Relaxed structures: Ba3UFeSe6

In Ba3UFeSe6, one Fe atom in 4 was replaced by Al, Co or In. All runs used one cell of 44 atoms, in which the atoms and the lattice relaxed.

Ba3UFeSe6 (R-3c), spin-polarized, not the ground state, relaxed in PBEsol:
{"group": "R-3c", "cell": {"a": 12.344, "c": 13.588}, "sites": [["Ba", "18e", 0, 0.3816, 0.25], ["Fe", "6b", 0, 0, 0], ["Se", "36f", 0.0274, 0.1805, 0.385], ["U", "6a", 0, 0, 0.25]]}

Ba3UFeSe6 (R-3c), spin-polarized, not the ground state, relaxed in r2SCAN:
{"group": "R-3c", "cell": {"a": 12.597, "c": 13.997}, "sites": [["Ba", "18e", 0, 0.3809, 0.25], ["Fe", "6b", 0, 0, 0], ["Se", "36f", 0.0276, 0.1815, 0.3854], ["U", "6a", 0, 0, 0.25]]}

Al substituting for Fe in Ba3UFeSe6 (R-3c), 1 in 4, spin-polarized, not the ground state, relaxed in PBEsol:
{"group": "R-3", "cell": {"a": 12.347, "c": 27.411}, "sites": [["Al", "3a", 0, 0, 0], ["Ba", "18f", 0.0008, 0.6186, 0.1247], ["Ba", "18f", 0.0022, 0.3806, 0.3746], ["Fe", "3b", 0, 0, 0.5], ["Fe", "6c", 0, 0, 0.2516], ["Se", "18f", 0.0261, 0.8478, 0.057], ["Se", "18f", 0.0261, 0.1803, 0.3075], ["Se", "18f", 0.0271, 0.1823, 0.8064], ["Se", "18f", 0.028, 0.8468, 0.5572], ["U", "6c", 0, 0, 0.1293], ["U", "6c", 0, 0, 0.3752]]}

Al substituting for Fe in Ba3UFeSe6 (R-3c), 1 in 4, spin-polarized, not the ground state, relaxed in r2SCAN:
{"group": "R-3", "cell": {"a": 12.595, "c": 28.153}, "sites": [["Al", "3a", 0, 0, 0], ["Ba", "18f", 0.0006, 0.6198, 0.1246], ["Ba", "18f", 0.0014, 0.38, 0.375], ["Fe", "3b", 0, 0, 0.5], ["Fe", "6c", 0, 0, 0.2507], ["Se", "18f", 0.026, 0.8482, 0.0559], ["Se", "18f", 0.0267, 0.1816, 0.3071], ["Se", "18f", 0.0269, 0.1831, 0.8066], ["Se", "18f", 0.0286, 0.846, 0.5571], ["U", "6c", 0, 0, 0.1281], ["U", "6c", 0, 0, 0.3752]]}

In substituting for Fe in Ba3UFeSe6 (R-3c), 1 in 4, spin-polarized, not the ground state, relaxed in PBEsol:
{"group": "R-3", "cell": {"a": 12.381, "c": 27.516}, "sites": [["Ba", "18f", 0.0005, 0.3858, 0.8741], ["Ba", "18f", 0.0029, 0.3816, 0.3742], ["Fe", "3b", 0, 0, 0.5], ["Fe", "6c", 0, 0, 0.2519], ["In", "3a", 0, 0, 0], ["Se", "18f", 0.0268, 0.1803, 0.3077], ["Se", "18f", 0.0282, 0.8475, 0.5575], ["Se", "18f", 0.0289, 0.1833, 0.8055], ["Se", "18f", 0.0298, 0.8422, 0.0608], ["U", "6c", 0, 0, 0.13], ["U", "6c", 0, 0, 0.3752]]}

In substituting for Fe in Ba3UFeSe6 (R-3c), 1 in 4, spin-polarized, not the ground state, relaxed in r2SCAN:
{"group": "R-3", "cell": {"a": 12.625, "c": 28.28}, "sites": [["Ba", "18f", 0, 0.3834, 0.8744], ["Ba", "18f", 0.002, 0.3807, 0.3746], ["Fe", "3b", 0, 0, 0.5], ["Fe", "6c", 0, 0, 0.2514], ["In", "3a", 0, 0, 0], ["Se", "18f", 0.0272, 0.1815, 0.3075], ["Se", "18f", 0.0279, 0.8462, 0.5572], ["Se", "18f", 0.0283, 0.1838, 0.8057], ["Se", "18f", 0.0288, 0.843, 0.0594], ["U", "6c", 0, 0, 0.1294], ["U", "6c", 0, 0, 0.3753]]}
